CuAg3Sn2S4Se2 (P1)

This crystal was built from Ag2SnS2Se (Cmc21) by replacing 25% of the Ag by Cu in an ordered pattern.

Method
VASP relaxed the cell in r2SCAN, with PBE PAW potentials (S, Cu, Se, Ag, Sn_d), a 500 eV cutoff, Gaussian smearing of 0.02 eV. That geometry also served for the hybrid HSE06 (VASP). A copy was also relaxed with PBEsol (VASP).

Computing times, on virtual CPUs of a shared AMD EPYC server
Method | k-points | One run
r2SCAN (VASP) | 5×5×4 | not given
r2SCAN (GPAW) | 5×5×4 | 7.4 min on 8 CPUs
PBEsol (VASP) | 5×5×4 | not given
TM (VASP) | 5×5×4 | not given
PBE0 (VASP) | 3×3×2 | not given
HSE06 (VASP) | 3×3×2 | not given
One run is the wall time to compute the 12-atom cell from scratch, at fixed geometry with those k-points, plus any analysis of its bands, orbitals and charges, which differs between methods.

The formation energy's elemental references include the S8 molecule.

Structure
Triclinic, P1 (No. 1), with a = 6.778 Å, b = 7.004 Å, c = 7.070 Å, α = 60.3°, β = 89.6°, γ = 90.0°
S (0.668, 0.662, 0.010), (0.122, 0.366, 0.986), (0.634, 0.997, 0.332), (0.124, 0.987, 0.692)
Se (0.150, 0.665, 0.308), (0.647, 0.327, 0.667)
Cu (0.003, 0.674, 0.980)
Ag (0.491, 0.341, 0.014), (0.011, 0.021, 0.334), (0.493, 0.955, 0.682)
Sn (0.540, 0.679, 0.317), (0.034, 0.326, 0.678)

Properties
Method | Band gap (eV) | Formation energy (eV/atom) | Volume per atom (Å³)
r2SCAN | 0.23 | −0.330 | 24.30
HSE06 | 0.89 | n/a | n/a
PBEsol | 0.02 | −0.246 | 23.52

The r2SCAN gap is so narrow that the bands may be crossed or inverted. PBE0 typically makes a semiconductor's gap 0.5 eV too wide. The hybrid PBE0 in the program VASP disagrees on the band gap, giving 1.47 eV.

Stability
At 0 K, the machine-learned potential PET-OMAD-S finds no imaginary vibration at the zone centre.